Relaxed structures: CaLa2Ir

In CaLa2Ir, one La atom in 14 (site 1 of 2) was replaced by Sr or Nd. All runs used one cell of 28 atoms, in which the atoms and the lattice relaxed.

CaLa2Ir (R3m), relaxed in HSE06:
{"group": "R3m", "cell": {"a": 4.204, "c": 30.073}, "sites": [["Ca", "3a", 0, 0, 0], ["Ir", "3a", 0, 0, 0.8353], ["La", "3a", 0, 0, 0.2188], ["La", "3a", 0, 0, 0.4516]]}

CaLa2Ir (R3m), relaxed in HISS:
{"group": "R3m", "cell": {"a": 4.212, "c": 30.29}, "sites": [["Ca", "3a", 0, 0, 0], ["Ir", "3a", 0, 0, 0.1647], ["La", "3a", 0, 0, 0.5481], ["La", "3a", 0, 0, 0.7815]]}

Sr substituting for La (site 1 of 2) in CaLa2Ir (R3m), 1 in 14, relaxed in r2SCAN:
{"group": "R3", "cell": {"a": 11.107, "c": 29.949}, "sites": [["Ca", "3a", 0, 0, 0.5721], ["Ca", "9b", 0.0495, 0.2442, 0.236], ["Ca", "9b", 0.1418, 0.7137, 0.5725], ["Ir", "3a", 0, 0, 0.7366], ["Ir", "9b", 0.0476, 0.2408, 0.4042], ["Ir", "9b", 0.1408, 0.7122, 0.7362], ["La", "3a", 0, 0, 0.1202], ["La", "9b", 0.0465, 0.2392, 0.0195], ["La", "9b", 0.0483, 0.2389, 0.7875], ["La", "9b", 0.1446, 0.7129, 0.1204], ["La", "9b", 0.1447, 0.7174, 0.3529], ["Sr", "3a", 0, 0, 0.3438]]}

Sr substituting for La (site 1 of 2) in CaLa2Ir (R3m), 1 in 14, relaxed in PBEsol:
{"group": "R3", "cell": {"a": 10.999, "c": 28.678}, "sites": [["Ca", "3a", 0, 0, 0.5719], ["Ca", "9b", 0.0498, 0.2449, 0.2359], ["Ca", "9b", 0.1418, 0.7135, 0.5721], ["Ir", "3a", 0, 0, 0.7366], ["Ir", "9b", 0.0477, 0.2415, 0.4043], ["Ir", "9b", 0.1408, 0.7121, 0.7362], ["La", "3a", 0, 0, 0.1217], ["La", "9b", 0.0461, 0.2389, 0.0178], ["La", "9b", 0.0486, 0.2389, 0.7891], ["La", "9b", 0.1444, 0.7129, 0.122], ["La", "9b", 0.1447, 0.7171, 0.3513], ["Sr", "3a", 0, 0, 0.3434]]}

Sr substituting for La (site 1 of 2) in CaLa2Ir (R3m), 1 in 14, relaxed in HSE06:
{"group": "R3", "cell": {"a": 11.115, "c": 30.212}, "sites": [["Ca", "3a", 0, 0, 0.5719], ["Ca", "9b", 0.0493, 0.2443, 0.2358], ["Ca", "9b", 0.1417, 0.7137, 0.5723], ["Ir", "3a", 0, 0, 0.7367], ["Ir", "9b", 0.0473, 0.2396, 0.404], ["Ir", "9b", 0.1409, 0.7124, 0.7366], ["La", "3a", 0, 0, 0.1197], ["La", "9b", 0.0466, 0.2391, 0.0203], ["La", "9b", 0.0478, 0.2389, 0.7867], ["La", "9b", 0.1446, 0.7172, 0.3537], ["La", "9b", 0.1448, 0.7129, 0.1198], ["Sr", "3a", 0, 0, 0.344]]}

Sr substituting for La (site 1 of 2) in CaLa2Ir (R3m), 1 in 14, relaxed in HISS:
{"group": "R3", "cell": {"a": 11.133, "c": 30.421}, "sites": [["Ca", "3a", 0, 0, 0.5719], ["Ca", "9b", 0.0493, 0.2442, 0.2358], ["Ca", "9b", 0.1417, 0.7136, 0.5724], ["Ir", "3a", 0, 0, 0.7368], ["Ir", "9b", 0.0472, 0.239, 0.4038], ["Ir", "9b", 0.1409, 0.7125, 0.7366], ["La", "3a", 0, 0, 0.1196], ["La", "9b", 0.0467, 0.2391, 0.0207], ["La", "9b", 0.0475, 0.2391, 0.7864], ["La", "9b", 0.1446, 0.7172, 0.354], ["La", "9b", 0.1448, 0.7129, 0.1196], ["Sr", "3a", 0, 0, 0.344]]}
